Relaxed structures: CrRu5Si4

In CrRu5Si4, every Cr atom was replaced by Mn or Fe. Each began in the structure of CrRu5Si4, and the atoms and the lattice relaxed within its symmetry.

CrRu5Si4 (P4/mmm), spin-polarized, not the ground state, relaxed in PBEsol:
{"group": "P4/mmm", "cell": {"a": 2.894, "c": 14.8}, "sites": [["Cr", "1a", 0, 0, 0], ["Ru", "1d", 0.5, 0.5, 0.5], ["Ru", "2h", 0.5, 0.5, 0.1088], ["Ru", "2h", 0.5, 0.5, 0.3038], ["Si", "2g", 0, 0, 0.2023], ["Si", "2g", 0, 0, 0.4011]]}

CrRu5Si4 (P4/mmm), spin-polarized, not the ground state, relaxed in r2SCAN+rVV10:
{"group": "P4/mmm", "cell": {"a": 2.908, "c": 14.77}, "sites": [["Cr", "1a", 0, 0, 0], ["Ru", "1d", 0.5, 0.5, 0.5], ["Ru", "2h", 0.5, 0.5, 0.1097], ["Ru", "2h", 0.5, 0.5, 0.3041], ["Si", "2g", 0, 0, 0.2017], ["Si", "2g", 0, 0, 0.401]]}

CrRu5Si4 (P4/mmm), spin-polarized, not the ground state, relaxed in HSE06:
{"group": "P4/mmm", "cell": {"a": 2.908, "c": 14.724}, "sites": [["Cr", "1a", 0, 0, 0], ["Ru", "1d", 0.5, 0.5, 0.5], ["Ru", "2h", 0.5, 0.5, 0.111], ["Ru", "2h", 0.5, 0.5, 0.3048], ["Si", "2g", 0, 0, 0.2015], ["Si", "2g", 0, 0, 0.4008]]}

MnRu5Si4 (P4/mmm), spin-polarized, not the ground state, relaxed in PBEsol:
{"group": "P4/mmm", "cell": {"a": 2.913, "c": 14.674}, "sites": [["Mn", "1a", 0, 0, 0], ["Ru", "1d", 0.5, 0.5, 0.5], ["Ru", "2h", 0.5, 0.5, 0.1076], ["Ru", "2h", 0.5, 0.5, 0.3031], ["Si", "2g", 0, 0, 0.1995], ["Si", "2g", 0, 0, 0.4003]]}

MnRu5Si4 (P4/mmm), spin-polarized, not the ground state, relaxed in HSE06:
{"group": "P4/mmm", "cell": {"a": 2.913, "c": 14.823}, "sites": [["Mn", "1a", 0, 0, 0], ["Ru", "1d", 0.5, 0.5, 0.5], ["Ru", "2h", 0.5, 0.5, 0.1157], ["Ru", "2h", 0.5, 0.5, 0.3069], ["Si", "2g", 0, 0, 0.2007], ["Si", "2g", 0, 0, 0.4009]]}

FeRu5Si4 (P4/mmm), spin-polarized, not the ground state, relaxed in PBEsol:
{"group": "P4/mmm", "cell": {"a": 2.905, "c": 14.68}, "sites": [["Fe", "1a", 0, 0, 0], ["Ru", "1d", 0.5, 0.5, 0.5], ["Ru", "2h", 0.5, 0.5, 0.1076], ["Ru", "2h", 0.5, 0.5, 0.3031], ["Si", "2g", 0, 0, 0.1985], ["Si", "2g", 0, 0, 0.4]]}

FeRu5Si4 (P4/mmm), spin-polarized, not the ground state, relaxed in r2SCAN+rVV10:
{"group": "P4/mmm", "cell": {"a": 2.913, "c": 14.658}, "sites": [["Fe", "1a", 0, 0, 0], ["Ru", "1d", 0.5, 0.5, 0.5], ["Ru", "2h", 0.5, 0.5, 0.1076], ["Ru", "2h", 0.5, 0.5, 0.3031], ["Si", "2g", 0, 0, 0.1989], ["Si", "2g", 0, 0, 0.4001]]}

FeRu5Si4 (P4/mmm), spin-polarized, not the ground state, relaxed in HSE06:
{"group": "P4/mmm", "cell": {"a": 2.913, "c": 14.596}, "sites": [["Fe", "1a", 0, 0, 0], ["Ru", "1d", 0.5, 0.5, 0.5], ["Ru", "2h", 0.5, 0.5, 0.1081], ["Ru", "2h", 0.5, 0.5, 0.3034], ["Si", "2g", 0, 0, 0.1997], ["Si", "2g", 0, 0, 0.4002]]}
